Relaxed structures: SnPtS2Se2

One point defect at a time was put into SnPtS2Se2: S vacancy (next to 3 Pt); Se vacancy (next to 3 Sn); Se-on-Pt antisite. The perfect cell has 24 atoms. Its lattice was held, and the atoms relaxed.

SnPtS2Se2 (P3m1), relaxed in r2SCAN+D3(BJ) (VASP):
{"group": "P3m1", "cell": {"a": 3.68, "c": 11.493}, "sites": [["Pt", "1a", 0, 0, 0.3696], ["S", "1a", 0, 0, 0.7449], ["S", "1b", "1/3", "2/3", 0.2672], ["Se", "1c", "2/3", "1/3", 0.0126], ["Se", "1c", "2/3", "1/3", 0.4832], ["Sn", "1b", "1/3", "2/3", 0.8726]]}

A neutral S vacancy (next to 3 Pt) in SnPtS2Se2 (P3m1), 24-atom cell, relaxed in r2SCAN+D3(BJ) (VASP):
{"group": "P3m1", "cell": {"a": 7.359, "c": 11.493}, "sites": [["Pt", "1b", "1/3", "2/3", 0.6305], ["Pt", "3d", 0.3416, 0.1708, 0.6273], ["S", "1b", "1/3", "2/3", 0.2546], ["S", "3d", 0.3358, 0.1679, 0.2562], ["S", "3d", 0.5008, 0.0017, 0.7326], ["Se", "1c", "2/3", "1/3", 0.5086], ["Se", "1c", "2/3", "1/3", 0.9872], ["Se", "3d", 0.1641, 0.3282, 0.5199], ["Se", "3d", 0.1657, 0.3314, 0.9874], ["Sn", "1a", 0, 0, 0.1295], ["Sn", "3d", 0.5001, 0.0001, 0.127]]}

A neutral S vacancy (next to 3 Pt) in SnPtS2Se2 (P3m1), 24-atom cell, relaxed in PBE+D3(BJ) (VASP):
{"group": "P3m1", "cell": {"a": 7.393, "c": 11.041}, "sites": [["Pt", "1b", "1/3", "2/3", 0.6316], ["Pt", "3d", 0.3427, 0.1713, 0.6281], ["S", "1b", "1/3", "2/3", 0.2613], ["S", "3d", 0.3374, 0.1687, 0.2638], ["S", "3d", 0.501, 0.0019, 0.7367], ["Se", "1c", "2/3", "1/3", 0.5018], ["Se", "1c", "2/3", "1/3", 0.9794], ["Se", "3d", 0.1639, 0.3278, 0.5166], ["Se", "3d", 0.1647, 0.3294, 0.9802], ["Sn", "1a", 0, 0, 0.1315], ["Sn", "3d", 0.0002, 0.5001, 0.1268]]}

A neutral Se vacancy (next to 3 Sn) in SnPtS2Se2 (P3m1), 24-atom cell, relaxed in r2SCAN+D3(BJ) (VASP):
23
Lattice="7.3591 0 0 -3.6796 6.3732 0 0 0 11.4932" pbc="T T T"
Sn 6.039 0.756 0.391
Sn 0.062 4.207 1.416
Sn 2.067 1.138 1.783
Sn 3.722 4.005 1.783
S -0.064 1.981 2.697
S 1.927 5.429 2.697
S -1.771 5.265 2.982
S 3.769 2.067 3.218
Se 7.275 0.043 6.013
Se 3.587 0.053 6.033
Se 1.753 3.231 6.026
Se 5.422 3.231 6.033
Pt -0.086 2.17 7.327
Pt -1.93 5.357 7.334
Pt 1.752 5.354 7.327
Pt 3.584 2.173 7.352
S 1.728 1.103 8.514
S 5.44 1.102 8.521
S -0.08 4.289 8.509
S 3.583 4.316 8.514
Se 3.45 0.013 11.342
Se 5.388 3.37 11.342
Se 1.914 3.138 11.382

A neutral Se vacancy (next to 3 Sn) in SnPtS2Se2 (P3m1), 24-atom cell, relaxed in PBE+D3(BJ) (VASP):
23
Lattice="7.3927 0 0 -3.6963 6.4022 0 0 0 11.0407" pbc="T T T"
Sn 6.053 0.767 0.254
Sn 0.063 4.225 1.382
Sn 2.062 1.146 1.714
Sn 3.729 4.035 1.714
S -0.072 1.99 2.658
S 1.932 5.46 2.658
S -1.79 5.295 2.938
S 3.819 2.057 3.128
Se 7.317 0.037 5.736
Se 3.604 0.057 5.763
Se 1.769 3.24 5.75
Se 5.444 3.243 5.763
Pt -0.081 2.177 7.048
Pt 1.765 5.374 7.048
Pt 3.602 2.183 7.09
Pt -1.935 5.379 7.064
S 1.732 1.105 8.233
S 5.474 1.102 8.231
S -0.072 4.303 8.223
S 3.6 4.341 8.233
Se 1.915 3.156 10.849
Se 5.417 3.409 10.802
Se -0.249 6.399 10.802

A neutral Se-on-Pt antisite in SnPtS2Se2 (P3m1), 24-atom cell, relaxed in r2SCAN+D3(BJ) (VASP):
{"group": "P3m1", "cell": {"a": 7.359, "c": 11.493}, "sites": [["Pt", "3d", 0.0015, 0.5008, 0.6303], ["S", "1a", 0, 0, 0.2542], ["S", "1c", "2/3", "1/3", 0.7329], ["S", "3d", 0.1787, 0.3574, 0.7407], ["S", "3d", 0.5003, 0.0005, 0.2552], ["Se", "1a", 0, 0, 0.6326], ["Se", "1b", "1/3", "2/3", 0.5155], ["Se", "1b", "1/3", "2/3", 0.9879], ["Se", "3d", 0.3332, 0.1666, 0.9869], ["Se", "3d", 0.3442, 0.1721, 0.5095], ["Sn", "1c", "2/3", "1/3", 0.1271], ["Sn", "3d", 0.1668, 0.3336, 0.1273]]}

A neutral Se-on-Pt antisite in SnPtS2Se2 (P3m1), 24-atom cell, relaxed in PBE+D3(BJ) (VASP):
{"group": "P3m1", "cell": {"a": 7.393, "c": 11.041}, "sites": [["Pt", "3d", 0.0014, 0.5007, 0.6327], ["S", "1a", 0, 0, 0.2592], ["S", "1c", "2/3", "1/3", 0.7386], ["S", "3d", 0.0004, 0.5002, 0.2609], ["S", "3d", 0.1779, 0.3559, 0.7463], ["Se", "1a", 0, 0, 0.6344], ["Se", "1b", "1/3", "2/3", 0.5125], ["Se", "1b", "1/3", "2/3", 0.9782], ["Se", "3d", 0.3322, 0.1661, 0.9779], ["Se", "3d", 0.3448, 0.1724, 0.5064], ["Sn", "1c", "2/3", "1/3", 0.1257], ["Sn", "3d", 0.1669, 0.3338, 0.1262]]}
